Relaxed structures: Ge2SbS3

Sheets with different numbers of layers were taken from layered Ge2SbS3, stacked as in the bulk. Each sheet stands free in vacuum, and its atoms and in-plane lattice relaxed.

Ge2SbS3 (P21/m), relaxed in rVV10:
{"group": "P2_1/m", "cell": {"a": 7.709, "b": 3.63, "c": 10.754, "beta": 92.49}, "sites": [["Ge", "2e", 0.0239, 0.75, 0.6358], ["Ge", "2e", 0.3395, 0.75, 0.9573], ["S", "2e", 0.1583, 0.25, 0.8992], ["S", "2e", 0.1902, 0.25, 0.5444], ["S", "2e", 0.4868, 0.25, 0.2612], ["Sb", "2e", 0.2648, 0.75, 0.2194]]}

A sheet of Ge2SbS3 (P21/m), 2 layers, relaxed in r2SCAN+rVV10:
24
Lattice="12.9762 0 0 -0.0001 3.5452 0 0 0 24.5568" pbc="T T F"
S 0.997 2.656 6.897
S 7.918 0.884 7.467
S 3.973 0.883 7.79
Ge 9.5 2.656 7.889
Ge 1.462 0.883 8.278
Sb 4.852 2.656 9.318
Sb 11.989 0.883 9.582
Ge 7.344 0.883 9.805
S 8.915 2.656 10.236
Ge 2.361 2.656 10.633
S 12.651 2.656 11.153
S 2.785 0.884 12.055
S 6.178 2.656 12.502
S 9.288 0.883 13.404
Ge 6.602 0.883 13.924
S 0.048 0.883 14.321
Ge 1.619 2.656 14.752
Sb 9.95 2.656 14.975
Sb 4.111 0.883 15.239
Ge 7.501 2.656 16.279
Ge 12.439 0.883 16.668
S 4.99 2.656 16.767
S 1.044 2.656 17.09
S 7.965 0.884 17.66

A sheet of Ge2SbS3 (P21/m), 2 layers, relaxed in rVV10:
24
Lattice="13.3272 0.0002 0 0 3.6019 0 0 0 24.5568" pbc="T T F"
S 0.583 2.698 7.016
S 8.006 0.897 7.176
Ge 9.635 2.698 7.546
S 3.853 0.897 7.755
Ge 1.16 0.897 8.389
Sb 4.78 2.698 9.257
Ge 7.5 0.897 9.603
Sb 12.065 0.897 9.914
S 9.122 2.698 10.015
Ge 2.335 2.698 10.797
S 12.85 2.698 11.448
S 2.864 0.897 12.222
S 6.341 2.699 12.335
S 9.682 0.898 13.108
Ge 6.87 0.898 13.76
S 0.083 0.898 14.542
Sb 10.468 2.699 14.643
Ge 1.706 2.699 14.954
Sb 4.425 0.898 15.3
Ge 8.046 2.699 16.168
S 5.352 2.699 16.801
Ge 12.898 0.898 17.011
S 1.199 2.699 17.381
S 8.622 0.898 17.541
